Relaxed structures: Mg3ZnO4

In Mg3ZnO4, one Mg atom in 12 (site 1 of 3) was replaced by Li, Na or Au. All runs used one cell of 32 atoms, in which the atoms and the lattice relaxed.

Mg3ZnO4 (Cm), relaxed in r2SCAN:
{"group": "Cm", "cell": {"a": 11.656, "b": 3.275, "c": 5.655, "beta": 119.0}, "sites": [["Mg", "2a", 0.0032, 0, 0.6725], ["Mg", "2a", 0.252, 0, 0.5875], ["Mg", "2a", 0.2541, 0.5, 0.0847], ["O", "2a", 0.1967, 0, 0.8645], ["O", "2a", 0.2018, 0.5, 0.3678], ["O", "2a", 0.4467, 0, 0.7789], ["O", "2a", 0.4488, 0.5, 0.283], ["Zn", "2a", 0.0059, 0.5, 0.1703]]}

Li substituting for Mg (site 1 of 3) in Mg3ZnO4 (Cm), 1 in 12, spin-polarized, relaxed in r2SCAN:
32
Lattice="-2.8352 -3.2725 4.917 -2.8352 3.2725 4.917 -8.7513 3.2725 -5.0161" pbc="T T T"
Li -7.536 3.273 -2.07
Mg -4.865 1.639 -1.681
Mg -10.593 3.273 -1.7
O -8.924 3.273 -0.729
Mg -8.877 1.647 0.322
Mg -8.877 4.898 0.322
Mg -3.124 0 0.373
Zn -6.234 3.273 0.75
Zn -6.218 0 0.785
Zn -11.967 1.61 0.767
Zn -11.967 4.935 0.767
O -7.164 1.639 1.344
O -1.408 0 1.368
O -10.271 1.658 1.717
O -10.271 4.887 1.717
O -4.492 0 1.784
Mg -10.343 3.273 2.828
Mg -4.56 -1.635 2.864
Mg -4.56 1.635 2.864
Mg -7.7 1.634 3.236
Mg -13.456 3.273 3.212
O -2.83 -1.64 3.839
O -8.577 0 3.809
O -2.83 1.64 3.839
O -8.612 3.273 3.791
O -5.975 -1.637 4.213
O -5.975 1.637 4.213
O -11.753 3.273 4.174
Mg -5.937 0 5.288
O -4.207 0 6.303
O -9.999 1.633 6.261
O -7.329 0 6.688

Li substituting for Mg (site 1 of 3) in Mg3ZnO4 (Cm), 1 in 12, spin-polarized, relaxed in PBEsol:
32
Lattice="-2.8351 -3.2798 4.925 -2.8351 3.2798 4.925 -8.7524 3.2798 -5.0251" pbc="T T T"
Li -7.519 3.28 -2.07
Mg -4.874 1.646 -1.681
Mg -10.596 3.28 -1.706
O -8.92 3.28 -0.733
Mg -8.877 1.649 0.321
Mg -8.877 4.911 0.321
Mg -3.12 0 0.37
Zn -6.216 0 0.784
Zn -11.961 1.616 0.768
Zn -6.228 3.28 0.753
Zn -11.961 4.944 0.768
O -7.155 1.641 1.346
O -1.398 0 1.367
O -10.269 1.657 1.72
O -10.269 4.903 1.72
O -4.493 0 1.784
Mg -10.354 3.28 2.824
Mg -4.567 -1.638 2.868
Mg -4.567 1.638 2.868
Mg -7.709 1.634 3.244
Mg -13.465 3.28 3.214
O -2.833 -1.641 3.848
O -8.587 0 3.821
O -2.833 1.641 3.848
O -8.62 3.28 3.799
O -5.98 -1.641 4.22
O -5.98 1.641 4.22
O -11.759 3.28 4.179
Mg -5.938 0 5.295
O -4.201 0 6.31
O -9.99 1.638 6.271
O -7.326 0 6.703

Na substituting for Mg (site 1 of 3) in Mg3ZnO4 (Cm), 1 in 12, spin-polarized, relaxed in r2SCAN:
32
Lattice="-2.8402 -3.2816 4.9285 -2.8402 3.2816 4.9285 -8.9244 3.2816 -5.1182" pbc="T T T"
Na -7.601 3.282 -2.185
Mg -10.81 3.282 -1.783
Mg -4.867 1.626 -1.689
O -9.183 3.282 -0.729
Mg -8.995 1.644 0.274
Mg -8.995 4.919 0.274
Mg -3.12 0 0.388
Zn -12.211 1.657 0.633
Zn -12.211 4.906 0.633
Zn -6.293 3.282 0.747
Zn -6.287 0 0.759
O -7.29 1.638 1.299
O -1.395 0 1.39
O -10.49 1.803 1.53
O -10.49 4.76 1.53
O -4.553 0 1.753
Mg -4.583 -1.644 2.848
Mg -4.583 1.644 2.848
Mg -10.456 3.282 2.796
Mg -13.64 3.282 3.122
Mg -7.707 1.656 3.24
O -8.718 3.282 3.743
O -2.859 -1.65 3.816
O -8.508 0 3.848
O -2.859 1.65 3.816
O -11.912 3.282 4.111
O -5.99 -1.666 4.209
O -5.99 1.666 4.209
Mg -6.047 0 5.266
O -10.13 1.643 6.228
O -4.31 0 6.291
O -7.407 0 6.697

Na substituting for Mg (site 1 of 3) in Mg3ZnO4 (Cm), 1 in 12, spin-polarized, relaxed in PBEsol:
32
Lattice="-2.8447 -3.2918 4.9345 -2.8447 3.2918 4.9345 -8.9221 3.2918 -5.1148" pbc="T T T"
Na -7.606 3.292 -2.172
Mg -10.814 3.292 -1.772
Mg -4.874 1.628 -1.687
O -9.186 3.292 -0.714
Mg -8.999 1.645 0.281
Mg -8.999 4.939 0.281
Mg -3.118 0 0.389
Zn -12.202 1.66 0.648
Zn -12.202 4.924 0.648
Zn -6.288 0 0.759
Zn -6.295 3.292 0.758
O -7.28 1.643 1.305
O -1.39 0 1.391
O -10.487 1.793 1.543
O -10.487 4.791 1.543
O -4.556 0 1.756
Mg -10.469 3.292 2.786
Mg -4.595 -1.648 2.852
Mg -4.595 1.648 2.852
Mg -13.648 3.292 3.134
Mg -7.719 1.664 3.248
O -2.868 -1.656 3.823
O -2.868 1.656 3.823
O -8.729 3.292 3.753
O -8.509 0 3.871
O -11.916 3.292 4.119
O -6 -1.672 4.217
O -6 1.672 4.217
Mg -6.05 0 5.27
O -10.125 1.649 6.24
O -4.307 0 6.294
O -7.413 0 6.708

Au substituting for Mg (site 1 of 3) in Mg3ZnO4 (Cm), 1 in 12, spin-polarized, relaxed in r2SCAN:
32
Lattice="-2.8002 -3.2537 4.925 -2.8002 3.2537 4.925 -9.0558 3.2537 -5.2633" pbc="T T T"
Au -7.347 3.254 -2.302
Mg -10.843 3.254 -1.943
Mg -4.901 1.598 -1.74
O -9.252 3.254 -0.826
Mg -9.061 1.605 0.151
Mg -9.061 4.902 0.151
Mg -3.144 0 0.363
Zn -6.338 0 0.676
Zn -6.345 3.254 0.835
O -7.374 1.612 1.235
O -1.449 0 1.36
O -10.616 1.7 1.377
O -10.616 4.808 1.377
O -4.621 0 1.68
Mg -10.52 3.254 2.618
Mg -4.553 -1.615 2.824
Mg -4.553 1.615 2.824
Mg -13.695 3.254 2.951
Mg -7.701 1.656 3.185
O -8.784 3.254 3.626
O -2.83 -1.621 3.776
O -2.83 1.621 3.776
O -8.442 0 3.934
O -11.958 3.254 3.938
O -5.996 -1.651 4.155
O -5.996 1.651 4.155
Mg -6.028 0 5.248
Zn -3.296 -1.625 5.697
Zn -3.296 1.625 5.697
O -10.174 1.641 6.16
O -4.293 0 6.257
O -7.39 0 6.681

Au substituting for Mg (site 1 of 3) in Mg3ZnO4 (Cm), 1 in 12, spin-polarized, relaxed in PBEsol:
32
Lattice="-2.7871 -3.2666 4.9201 -2.7871 3.2666 4.9201 -9.0498 3.2666 -5.2787" pbc="T T T"
Au -7.388 3.267 -2.282
Mg -10.831 3.267 -1.982
Mg -4.915 1.606 -1.744
O -9.207 3.267 -0.874
Mg -9.038 1.606 0.137
Mg -9.038 4.927 0.137
Mg -3.134 0 0.347
Zn -6.321 0 0.674
Zn -6.332 3.267 0.83
O -7.354 1.619 1.222
O -1.427 0 1.34
O -10.59 1.73 1.358
O -10.59 4.803 1.358
O -4.607 0 1.675
Mg -10.493 3.267 2.608
Mg -4.544 -1.62 2.816
Mg -4.544 1.62 2.816
Mg -13.669 3.267 2.926
Mg -7.702 1.66 3.176
O -8.765 3.267 3.628
O -2.813 -1.622 3.768
O -2.813 1.622 3.768
O -8.435 0 3.921
O -11.939 3.267 3.924
O -5.988 -1.656 4.144
O -5.988 1.656 4.144
Mg -6.01 0 5.232
Zn -3.267 -1.623 5.693
Zn -3.267 1.623 5.693
O -10.141 1.648 6.143
O -4.273 0 6.242
O -7.368 0 6.672
